Relaxed structures: NaScHf2O6

Hydrostatic pressure was applied to NaScHf2O6. The atoms and the lattice relaxed at each pressure.

NaScHf2O6 (Pmm2), at 1.5 GPa, relaxed in PBEsol (VASP) (doubtful):
{"group": "Pmm2", "cell": {"a": 3.964, "b": 8.129, "c": 4.111}, "sites": [["Hf", "2g", 0, 0.2552, 0.9211], ["Na", "1d", 0.5, 0.5, 0.3823], ["O", "1a", 0, 0, 0.033], ["O", "1b", 0, 0.5, 0.9643], ["O", "2g", 0, 0.2431, 0.4432], ["O", "2h", 0.5, 0.2046, 0.9653], ["Sc", "1c", 0.5, 0, 0.2411]]}

NaScHf2O6 (Pmm2), at 3 GPa, relaxed in PBEsol (VASP) (doubtful):
{"group": "Pmm2", "cell": {"a": 3.95, "b": 8.1, "c": 4.098}, "sites": [["Hf", "2g", 0, 0.255, 0.9205], ["Na", "1d", 0.5, 0.5, 0.3831], ["O", "1a", 0, 0, 0.0344], ["O", "1b", 0, 0.5, 0.965], ["O", "2g", 0, 0.2431, 0.442], ["O", "2h", 0.5, 0.2037, 0.9636], ["Sc", "1c", 0.5, 0, 0.2452]]}

NaScHf2O6 (Pmm2), at 4.5 GPa, relaxed in PBEsol (VASP) (doubtful):
{"group": "Pmm2", "cell": {"a": 3.937, "b": 8.073, "c": 4.086}, "sites": [["Hf", "2g", 0, 0.2549, 0.9201], ["Na", "1d", 0.5, 0.5, 0.3842], ["O", "1a", 0, 0, 0.0364], ["O", "1b", 0, 0.5, 0.9657], ["O", "2g", 0, 0.2434, 0.4409], ["O", "2h", 0.5, 0.2025, 0.9613], ["Sc", "1c", 0.5, 0, 0.2492]]}
